Relaxed structures: Ac2CoSnO6

In Ac2CoSnO6, one Co atom in 4 was replaced by Al or Cu. All runs used one cell of 40 atoms, in which the atoms and the lattice relaxed.

Ac2CoSnO6 (C2/m), spin-polarized, not the ground state, relaxed in r2SCAN:
{"group": "C2/m", "cell": {"a": 9.989, "b": 5.726, "c": 5.816, "beta": 125.24}, "sites": [["Ac", "4i", 0.2483, 0.5, 0.2396], ["Co", "2a", 0, 0, 0], ["O", "4i", 0.2464, 0.5, 0.6673], ["O", "8j", 0.0445, 0.2508, 0.7914], ["Sn", "2d", 0, 0.5, 0.5]]}

Ac2CoSnO6 (C2/m), spin-polarized, not the ground state, relaxed in PBEsol:
{"group": "C2/m", "cell": {"a": 9.912, "b": 5.676, "c": 5.792, "beta": 125.07}, "sites": [["Ac", "4i", 0.2473, 0.5, 0.2378], ["Co", "2a", 0, 0, 0], ["O", "4i", 0.2481, 0.5, 0.666], ["O", "8j", 0.0464, 0.2489, 0.7953], ["Sn", "2d", 0, 0.5, 0.5]]}

Ac2CoSnO6 (C2/m), spin-polarized, not the ground state, relaxed in r2SCAN+rVV10:
{"group": "C2/m", "cell": {"a": 9.945, "b": 5.705, "c": 5.803, "beta": 125.33}, "sites": [["Ac", "4i", 0.2482, 0.5, 0.2404], ["Co", "2a", 0, 0, 0], ["O", "4i", 0.2472, 0.5, 0.6694], ["O", "8j", 0.0434, 0.2506, 0.7905], ["Sn", "2d", 0, 0.5, 0.5]]}

Ac2CoSnO6 (C2/m), spin-polarized, not the ground state, relaxed in HSE06:
{"group": "C2/m", "cell": {"a": 9.989, "b": 5.718, "c": 5.803, "beta": 125.2}, "sites": [["Ac", "4i", 0.2485, 0.5, 0.2383], ["Co", "2a", 0, 0, 0], ["O", "4i", 0.245, 0.5, 0.6623], ["O", "8j", 0.047, 0.2516, 0.7931], ["Sn", "2d", 0, 0.5, 0.5]]}

Al substituting for Co in Ac2CoSnO6 (C2/m), 1 in 4, spin-polarized, not the ground state, relaxed in r2SCAN:
{"group": "C2/m", "cell": {"a": 11.623, "b": 11.396, "c": 9.976, "beta": 125.53}, "sites": [["Ac", "4i", 0.1187, 0.5, 0.7431], ["Ac", "4i", 0.123, 0, 0.7508], ["Ac", "8j", 0.1213, 0.2547, 0.2503], ["Al", "2a", 0, 0, 0], ["Co", "2b", 0, 0.5, 0], ["Co", "4h", 0, 0.2481, 0.5], ["O", "4i", 0.1526, 0, 0.2352], ["O", "4i", 0.1685, 0.5, 0.259], ["O", "8j", 0.1002, 0.1206, 0.9643], ["O", "8j", 0.103, 0.1249, 0.4499], ["O", "8j", 0.1053, 0.3748, 0.9497], ["O", "8j", 0.1099, 0.3768, 0.4665], ["O", "8j", 0.1673, 0.2425, 0.7566], ["Sn", "4e", 0.25, 0.25, 0], ["Sn", "4i", 0.245, 0, 0.492]]}

Al substituting for Co in Ac2CoSnO6 (C2/m), 1 in 4, spin-polarized, not the ground state, relaxed in PBEsol:
{"group": "C2/m", "cell": {"a": 11.579, "b": 11.312, "c": 9.895, "beta": 125.36}, "sites": [["Ac", "4i", 0.1176, 0.5, 0.7423], ["Ac", "4i", 0.1209, 0, 0.7487], ["Ac", "8j", 0.1206, 0.255, 0.2497], ["Al", "2a", 0, 0, 0], ["Co", "2b", 0, 0.5, 0], ["Co", "4h", 0, 0.2483, 0.5], ["O", "4i", 0.1544, 0, 0.2353], ["O", "4i", 0.1675, 0.5, 0.2549], ["O", "8j", 0.0981, 0.1206, 0.9609], ["O", "8j", 0.1019, 0.1259, 0.4497], ["O", "8j", 0.1032, 0.376, 0.9484], ["O", "8j", 0.1071, 0.376, 0.4635], ["O", "8j", 0.1678, 0.2426, 0.7545], ["Sn", "4e", 0.25, 0.25, 0], ["Sn", "4i", 0.2458, 0, 0.493]]}

Al substituting for Co in Ac2CoSnO6 (C2/m), 1 in 4, spin-polarized, not the ground state, relaxed in r2SCAN+rVV10:
{"group": "C2/m", "cell": {"a": 11.592, "b": 11.355, "c": 9.936, "beta": 125.59}, "sites": [["Ac", "4i", 0.1189, 0.5, 0.7431], ["Ac", "4i", 0.1234, 0, 0.7505], ["Ac", "8j", 0.1216, 0.2549, 0.2502], ["Al", "2a", 0, 0, 0], ["Co", "2b", 0, 0.5, 0], ["Co", "4h", 0, 0.2483, 0.5], ["O", "4i", 0.1519, 0, 0.2351], ["O", "4i", 0.1673, 0.5, 0.2585], ["O", "8j", 0.1006, 0.1207, 0.965], ["O", "8j", 0.1034, 0.1251, 0.4511], ["O", "8j", 0.1058, 0.375, 0.9512], ["O", "8j", 0.1103, 0.3766, 0.4674], ["O", "8j", 0.1662, 0.243, 0.7558], ["Sn", "4e", 0.25, 0.25, 0], ["Sn", "4i", 0.2449, 0, 0.4918]]}

Cu substituting for Co in Ac2CoSnO6 (C2/m), 1 in 4, spin-polarized, not the ground state, relaxed in r2SCAN:
{"group": "C2/m", "cell": {"a": 11.559, "b": 11.389, "c": 10.037, "beta": 124.55}, "sites": [["Ac", "4i", 0.1175, 0, 0.7465], ["Ac", "4i", 0.1206, 0.5, 0.7496], ["Ac", "8j", 0.1193, 0.2484, 0.2478], ["Co", "2b", 0, 0.5, 0], ["Co", "4h", 0, 0.2497, 0.5], ["Cu", "2a", 0, 0, 0], ["O", "4i", 0.1666, 0.5, 0.2524], ["O", "4i", 0.1735, 0, 0.2654], ["O", "8j", 0.1002, 0.3743, 0.4497], ["O", "8j", 0.1031, 0.3738, 0.9542], ["O", "8j", 0.1032, 0.1234, 0.9585], ["O", "8j", 0.105, 0.1249, 0.4581], ["O", "8j", 0.1665, 0.247, 0.7564], ["Sn", "4e", 0.25, 0.25, 0], ["Sn", "4i", 0.2468, 0.5, 0.4951]]}

Cu substituting for Co in Ac2CoSnO6 (C2/m), 1 in 4, spin-polarized, not the ground state, relaxed in PBEsol:
{"group": "C2/m", "cell": {"a": 11.547, "b": 11.316, "c": 9.954, "beta": 124.7}, "sites": [["Ac", "4i", 0.1173, 0, 0.7466], ["Ac", "4i", 0.1214, 0.5, 0.7503], ["Ac", "8j", 0.1181, 0.2479, 0.2461], ["Co", "2b", 0, 0.5, 0], ["Co", "4h", 0, 0.2503, 0.5], ["Cu", "2a", 0, 0, 0], ["O", "4i", 0.1677, 0.5, 0.251], ["O", "4i", 0.1719, 0, 0.2624], ["O", "8j", 0.0983, 0.3735, 0.4481], ["O", "8j", 0.1007, 0.3753, 0.9542], ["O", "8j", 0.1025, 0.126, 0.456], ["O", "8j", 0.1038, 0.1244, 0.9551], ["O", "8j", 0.1663, 0.2501, 0.7518], ["Sn", "4e", 0.25, 0.25, 0], ["Sn", "4i", 0.247, 0.5, 0.4952]]}

Cu substituting for Co in Ac2CoSnO6 (C2/m), 1 in 4, spin-polarized, not the ground state, relaxed in r2SCAN+rVV10:
{"group": "C2/m", "cell": {"a": 11.535, "b": 11.351, "c": 9.99, "beta": 124.68}, "sites": [["Ac", "4i", 0.1177, 0, 0.7464], ["Ac", "4i", 0.1213, 0.5, 0.7495], ["Ac", "8j", 0.1197, 0.2485, 0.2478], ["Co", "2b", 0, 0.5, 0], ["Co", "4h", 0, 0.2498, 0.5], ["Cu", "2a", 0, 0, 0], ["O", "4i", 0.1656, 0.5, 0.2515], ["O", "4i", 0.1717, 0, 0.2639], ["O", "8j", 0.1008, 0.3743, 0.4511], ["O", "8j", 0.1036, 0.374, 0.9554], ["O", "8j", 0.1038, 0.1234, 0.9597], ["O", "8j", 0.1056, 0.125, 0.4593], ["O", "8j", 0.1653, 0.2473, 0.7554], ["Sn", "4e", 0.25, 0.25, 0], ["Sn", "4i", 0.2469, 0.5, 0.4952]]}

Cu substituting for Co in Ac2CoSnO6 (C2/m), 1 in 4, spin-polarized, not the ground state, relaxed in HSE06:
{"group": "C2/m", "cell": {"a": 11.537, "b": 11.374, "c": 10.035, "beta": 124.53}, "sites": [["Ac", "4i", 0.1168, 0, 0.7466], ["Ac", "4i", 0.1195, 0.5, 0.7495], ["Ac", "8j", 0.1187, 0.2485, 0.248], ["Co", "2b", 0, 0.5, 0], ["Co", "4h", 0, 0.2497, 0.5], ["Cu", "2a", 0, 0, 0], ["O", "4i", 0.169, 0.5, 0.2536], ["O", "4i", 0.1761, 0, 0.2662], ["O", "8j", 0.0997, 0.3748, 0.4474], ["O", "8j", 0.1021, 0.1235, 0.9564], ["O", "8j", 0.1025, 0.3734, 0.9517], ["O", "8j", 0.1042, 0.1244, 0.4553], ["O", "8j", 0.169, 0.2467, 0.7578], ["Sn", "4e", 0.25, 0.25, 0], ["Sn", "4i", 0.247, 0.5, 0.4953]]}
